Relaxed structures: LuYO3

In LuYO3, one Lu atom in 6 was replaced by Ca or Sc. All runs used one cell of 30 atoms, in which the atoms and the lattice relaxed.

Ca substituting for Lu in LuYO3 (P3m1), 1 in 6, spin-polarized, relaxed in PBEsol (VASP):
{"group": "P31m", "cell": {"a": 6.239, "c": 11.451}, "sites": [["Ca", "1a", 0, 0, 0.3757], ["Lu", "1a", 0, 0, 0.8722], ["Lu", "2b", "1/3", "2/3", 0.3718], ["Lu", "2b", "1/3", "2/3", 0.8739], ["O", "1a", 0, 0, 0.1703], ["O", "1a", 0, 0, 0.6789], ["O", "2b", "1/3", "2/3", 0.1761], ["O", "2b", "1/3", "2/3", 0.6839], ["O", "3c", 0, 0.3375, 0.9965], ["O", "3c", 0, 0.3496, 0.5048], ["O", "3c", 0, 0.6547, 0.3235], ["O", "3c", 0, 0.668, 0.8281], ["Y", "3c", 0, 0.6643, 0.6224], ["Y", "3c", 0, 0.6663, 0.1219]]}

Sc substituting for Lu in LuYO3 (P3m1), 1 in 6, relaxed in PBEsol (VASP):
{"group": "P31m", "cell": {"a": 6.187, "c": 11.431}, "sites": [["Lu", "1a", 0, 0, 0.8715], ["Lu", "2b", "1/3", "2/3", 0.3747], ["Lu", "2b", "1/3", "2/3", 0.8718], ["O", "1a", 0, 0, 0.1791], ["O", "1a", 0, 0, 0.6789], ["O", "2b", "1/3", "2/3", 0.1832], ["O", "2b", "1/3", "2/3", 0.6807], ["O", "3c", 0, 0.335, 0.0008], ["O", "3c", 0, 0.3445, 0.4989], ["O", "3c", 0, 0.6673, 0.8272], ["O", "3c", 0, 0.6774, 0.3286], ["Sc", "1a", 0, 0, 0.362], ["Y", "3c", 0, 0.6656, 0.1213], ["Y", "3c", 0, 0.6667, 0.6192]]}
